Relaxed structures: ScTaO4

In ScTaO4, one Sc atom in 4 was replaced by Al, Zn or As. All runs used one cell of 24 atoms, in which the atoms and the lattice relaxed.

Al substituting for Sc in ScTaO4 (P2/c), 1 in 4, relaxed in r2SCAN:
24
Lattice="-4.6246 0 -5.0806 4.8203 0 -5.0324 -4.7224 -5.6443 -0.0241" pbc="T T T"
Ta -2.19 -3.837 -8.861
Sc 0.183 -0.973 -8.774
O -5.628 -4.917 -7.966
O -1.201 -2.254 -7.925
O -3.319 -3.514 -7.202
O 1.24 -0.597 -7.015
Al -4.6 -4.712 -6.345
Ta -2.277 -1.825 -6.324
O -0.995 -0.597 -5.626
O -5.881 -3.514 -5.487
O -1.197 -3.399 -5.376
O 3.713 -0.647 -5.449
O -3.573 -4.917 -4.723
O 1.445 -2.254 -4.716
O -3.289 -2.189 -4.701
O -8.239 -5.019 -4.629
Sc 0.062 -0.973 -3.868
Ta -2.288 -3.851 -3.804
O -5.782 -5.019 -3.029
O -1.287 -2.189 -2.908
O -3.378 -3.399 -2.233
O 1.156 -0.647 -2.112
Sc -4.698 -4.662 -1.288
Ta -2.299 -1.825 -1.285

Al substituting for Sc in ScTaO4 (P2/c), 1 in 4, relaxed in PBEsol:
24
Lattice="-4.6211 0 -5.0687 4.8131 0 -5.0173 -4.7171 -5.6297 -0.0257" pbc="T T T"
Ta -2.191 -3.826 -8.838
Sc 0.18 -0.971 -8.753
O -5.621 -4.908 -7.949
O -1.199 -2.246 -7.908
O -3.316 -3.501 -7.184
O 1.235 -0.593 -7
Al -4.597 -4.702 -6.329
Ta -2.277 -1.822 -6.309
O -0.995 -0.593 -5.607
O -5.878 -3.501 -5.475
O -1.197 -3.39 -5.367
O 3.71 -0.641 -5.43
O -3.573 -4.908 -4.71
O -3.29 -2.186 -4.686
O 1.439 -2.246 -4.7
O -8.235 -5.01 -4.621
Sc 0.06 -0.971 -3.855
Ta -2.287 -3.842 -3.795
O -5.773 -5.01 -3.02
O -1.283 -2.186 -2.904
O -3.376 -3.39 -2.223
O 1.151 -0.641 -2.109
Sc -4.693 -4.652 -1.286
Ta -2.296 -1.822 -1.282

Al substituting for Sc in ScTaO4 (P2/c), 1 in 4, relaxed in r2SCAN+rVV10:
24
Lattice="-4.6181 0 -5.0708 4.8096 0 -5.019 -4.7139 -5.6261 -0.0259" pbc="T T T"
Ta -2.189 -3.828 -8.842
Sc 0.179 -0.974 -8.752
O -5.619 -4.906 -7.948
O -1.198 -2.252 -7.906
O -3.32 -3.498 -7.188
O 1.236 -0.589 -7.001
Al -4.594 -4.696 -6.332
Ta -2.277 -1.816 -6.31
O -0.996 -0.589 -5.612
O -5.868 -3.498 -5.477
O -1.193 -3.382 -5.363
O 3.701 -0.636 -5.428
O -3.569 -4.906 -4.716
O 1.437 -2.252 -4.707
O -3.289 -2.187 -4.692
O -8.223 -5.012 -4.626
Sc 0.06 -0.974 -3.86
Ta -2.285 -3.844 -3.797
O -5.775 -5.012 -3.019
O -1.281 -2.187 -2.901
O -3.377 -3.382 -2.231
O 1.156 -0.636 -2.113
Sc -4.69 -4.644 -1.287
Ta -2.293 -1.816 -1.283

Al substituting for Sc in ScTaO4 (P2/c), 1 in 4, relaxed in HSE06:
24
Lattice="-4.6184 0 -5.0756 4.8192 0 -5.0322 -4.7188 -5.6387 -0.0217" pbc="T T T"
Ta -2.184 -3.829 -8.855
Sc 0.186 -0.964 -8.769
O -5.619 -4.909 -7.963
O -1.2 -2.249 -7.922
O -3.307 -3.511 -7.197
O 1.242 -0.603 -7.011
Al -4.593 -4.71 -6.339
Ta -2.272 -1.829 -6.32
O -0.991 -0.603 -5.624
O -5.88 -3.511 -5.481
O 3.717 -0.653 -5.452
O -1.199 -3.399 -5.375
O -3.567 -4.909 -4.715
O -3.28 -2.185 -4.695
O 1.451 -2.249 -4.713
O -8.233 -5.008 -4.619
Sc 0.065 -0.964 -3.866
Ta -2.284 -3.838 -3.801
O -5.773 -5.008 -3.027
O -1.288 -2.185 -2.907
O -3.369 -3.399 -2.227
O 1.153 -0.653 -2.107
Sc -4.694 -4.665 -1.285
Ta -2.296 -1.829 -1.283

Zn substituting for Sc in ScTaO4 (P2/c), 1 in 4, spin-polarized, relaxed in r2SCAN:
24
Lattice="-4.6704 0 -5.0989 4.9016 0 -5.0808 -4.786 -5.6992 -0.009" pbc="T T T"
Ta -2.191 -3.866 -8.912
Sc 0.217 -0.979 -8.844
O -5.721 -5.011 -8.105
O -1.178 -2.25 -7.974
O -3.28 -3.475 -7.295
O 1.323 -0.681 -7.125
Zn -4.641 -4.713 -6.371
Ta -2.293 -1.848 -6.375
O -1.033 -0.681 -5.6
O 3.802 -0.657 -5.531
O -6.003 -3.475 -5.448
O -1.23 -3.458 -5.435
O 1.467 -2.25 -4.751
O -3.328 -2.223 -4.74
O -8.34 -5.043 -4.624
O -3.562 -5.011 -4.638
Sc 0.072 -0.979 -3.881
Ta -2.306 -3.853 -3.822
O -5.844 -5.043 -3.038
O -1.284 -2.223 -2.904
O -3.383 -3.458 -2.208
O 1.157 -0.657 -2.095
Sc -4.757 -4.708 -1.281
Ta -2.32 -1.848 -1.268

Zn substituting for Sc in ScTaO4 (P2/c), 1 in 4, spin-polarized, relaxed in PBEsol:
24
Lattice="-4.6669 0 -5.0878 4.891 0 -5.0634 -4.779 -5.682 -0.0122" pbc="T T T"
Ta -2.193 -3.851 -8.888
Sc 0.208 -0.973 -8.818
O -5.714 -5.001 -8.09
O -1.18 -2.243 -7.957
O -3.283 -3.461 -7.274
O 1.311 -0.677 -7.106
Zn -4.639 -4.704 -6.357
Ta -2.296 -1.845 -6.359
O -1.031 -0.677 -5.583
O 3.797 -0.65 -5.512
O -5.995 -3.461 -5.44
O -1.233 -3.449 -5.428
O -3.328 -2.215 -4.723
O 1.461 -2.243 -4.732
O -8.336 -5.03 -4.618
O -3.564 -5.001 -4.624
Sc 0.072 -0.973 -3.871
Ta -2.305 -3.845 -3.813
O -5.833 -5.03 -3.032
O -1.283 -2.215 -2.903
O -3.378 -3.449 -2.198
O 1.15 -0.65 -2.09
Sc -4.751 -4.695 -1.281
Ta -2.315 -1.845 -1.267

Zn substituting for Sc in ScTaO4 (P2/c), 1 in 4, spin-polarized, relaxed in r2SCAN+rVV10:
24
Lattice="-4.6596 0 -5.0854 4.8882 0 -5.0653 -4.7739 -5.6763 -0.01" pbc="T T T"
Ta -2.187 -3.856 -8.887
Sc 0.215 -0.981 -8.818
O -5.709 -4.998 -8.074
O -1.173 -2.249 -7.949
O -3.281 -3.457 -7.275
O 1.317 -0.666 -7.104
Zn -4.631 -4.697 -6.354
Ta -2.289 -1.838 -6.358
O -1.031 -0.666 -5.584
O 3.787 -0.643 -5.507
O -5.981 -3.457 -5.433
O -1.221 -3.436 -5.415
O -3.325 -2.219 -4.729
O 1.458 -2.249 -4.739
O -8.319 -5.033 -4.617
O -3.553 -4.998 -4.634
Sc 0.071 -0.981 -3.87
Ta -2.301 -3.841 -3.812
O -5.831 -5.033 -3.026
O -1.278 -2.219 -2.894
O -3.381 -3.436 -2.208
O 1.158 -0.643 -2.096
Sc -4.745 -4.682 -1.279
Ta -2.314 -1.838 -1.265

Zn substituting for Sc in ScTaO4 (P2/c), 1 in 4, spin-polarized, relaxed in HSE06:
24
Lattice="-4.6595 0 -5.0907 4.9054 0 -5.0866 -4.7824 -5.7017 -0.0021" pbc="T T T"
Ta -2.176 -3.865 -8.906
Sc 0.237 -0.979 -8.848
O -5.709 -5.011 -8.103
O -1.171 -2.244 -7.972
O -3.253 -3.482 -7.29
O 1.33 -0.694 -7.13
Zn -4.629 -4.711 -6.363
Ta -2.272 -1.851 -6.379
O -1.023 -0.694 -5.591
O 3.81 -0.664 -5.538
O -6.004 -3.482 -5.436
O -1.226 -3.462 -5.433
O -3.315 -2.228 -4.739
O 1.478 -2.244 -4.75
O -8.332 -5.04 -4.607
O -3.548 -5.011 -4.623
Sc 0.07 -0.979 -3.873
Ta -2.299 -3.815 -3.818
O -5.831 -5.04 -3.032
O -1.283 -2.228 -2.896
O -3.372 -3.462 -2.202
O 1.157 -0.664 -2.093
Sc -4.752 -4.719 -1.274
Ta -2.326 -1.851 -1.256

As substituting for Sc in ScTaO4 (P2/c), 1 in 4, relaxed in r2SCAN:
24
Lattice="-4.6537 0 -5.1017 5.025 0 -5.2125 -4.8393 -5.6644 0.0554" pbc="T T T"
Sc 0.315 -1.029 -9.086
Ta -2.095 -3.811 -8.997
O -5.696 -5.07 -8.198
O -1.018 -2.197 -8.016
O -3.162 -3.303 -7.455
O 1.331 -0.627 -7.222
Ta -2.233 -1.882 -6.459
As -4.607 -4.992 -6.391
O -0.867 -0.627 -5.671
O 3.898 -0.609 -5.726
O -1.189 -3.435 -5.453
O -6.053 -3.303 -5.327
O 1.482 -2.197 -4.877
O -3.267 -2.207 -4.801
O -3.519 -5.07 -4.584
O -8.367 -5.001 -4.573
Ta -2.28 -3.842 -3.84
Sc 0.149 -1.029 -3.807
O -5.873 -5.001 -2.997
O -1.294 -2.207 -2.88
O -3.372 -3.435 -2.227
O 1.22 -0.609 -2.065
Sc -4.793 -4.606 -1.234
Ta -2.328 -1.882 -1.221

As substituting for Sc in ScTaO4 (P2/c), 1 in 4, relaxed in PBEsol:
24
Lattice="-4.6505 0 -5.089 4.9999 0 -5.1797 -4.8252 -5.6463 0.0454" pbc="T T T"
Ta -2.107 -3.806 -8.962
Sc 0.301 -1.018 -9.036
O -5.688 -5.042 -8.165
O -1.042 -2.193 -8
O -3.171 -3.33 -7.399
O 1.324 -0.629 -7.199
As -4.607 -4.915 -6.373
Ta -2.229 -1.867 -6.432
O 3.88 -0.611 -5.683
O -0.888 -0.629 -5.637
O -1.187 -3.422 -5.436
O -6.042 -3.33 -5.346
O -3.273 -2.202 -4.782
O 1.479 -2.193 -4.836
O -8.358 -4.992 -4.573
O -3.526 -5.042 -4.58
Ta -2.282 -3.82 -3.828
Sc 0.135 -1.018 -3.8
O -5.855 -4.992 -2.992
O -1.291 -2.202 -2.874
O -3.377 -3.422 -2.22
O 1.208 -0.611 -2.064
Sc -4.782 -4.602 -1.238
Ta -2.335 -1.867 -1.224

As substituting for Sc in ScTaO4 (P2/c), 1 in 4, relaxed in r2SCAN+rVV10:
24
Lattice="-4.6425 0 -5.0838 5.0194 0 -5.2002 -4.8309 -5.6371 0.0582" pbc="T T T"
Sc 0.32 -1.033 -9.058
Ta -2.086 -3.8 -8.969
O -5.681 -5.054 -8.162
O -1.007 -2.198 -7.984
O -3.161 -3.285 -7.435
O 1.336 -0.614 -7.205
As -4.595 -4.944 -6.369
Ta -2.222 -1.864 -6.436
O -0.865 -0.614 -5.65
O 3.892 -0.594 -5.706
O -1.178 -3.412 -5.431
O -6.03 -3.285 -5.304
O 1.478 -2.198 -4.871
O -3.263 -2.204 -4.788
O -3.51 -5.054 -4.577
O -8.349 -4.991 -4.558
Ta -2.274 -3.828 -3.827
Sc 0.151 -1.033 -3.797
O -5.861 -4.991 -2.981
O -1.285 -2.204 -2.867
O -3.37 -3.412 -2.224
O 1.222 -0.594 -2.066
Sc -4.784 -4.576 -1.227
Ta -2.327 -1.864 -1.219

As substituting for Sc in ScTaO4 (P2/c), 1 in 4, relaxed in HSE06:
24
Lattice="-4.6507 0 -5.1017 5.0171 0 -5.2082 -4.8339 -5.6651 0.0533" pbc="T T T"
Sc 0.312 -1.015 -9.081
Ta -2.096 -3.802 -8.994
O -5.692 -5.063 -8.2
O -1.027 -2.192 -8.022
O -3.151 -3.31 -7.445
O 1.321 -0.634 -7.214
Ta -2.232 -1.89 -6.458
As -4.605 -5.002 -6.39
O -0.863 -0.634 -5.673
O 3.895 -0.622 -5.725
O -1.193 -3.438 -5.455
O -6.059 -3.31 -5.335
O 1.485 -2.192 -4.865
O -3.259 -2.203 -4.796
O -3.518 -5.063 -4.58
O -8.362 -4.992 -4.572
Ta -2.28 -3.837 -3.84
Sc 0.146 -1.015 -3.806
O -5.865 -4.992 -3.001
O -1.3 -2.203 -2.883
O -3.366 -3.438 -2.224
O 1.214 -0.622 -2.061
Sc -4.788 -4.621 -1.235
Ta -2.327 -1.89 -1.221
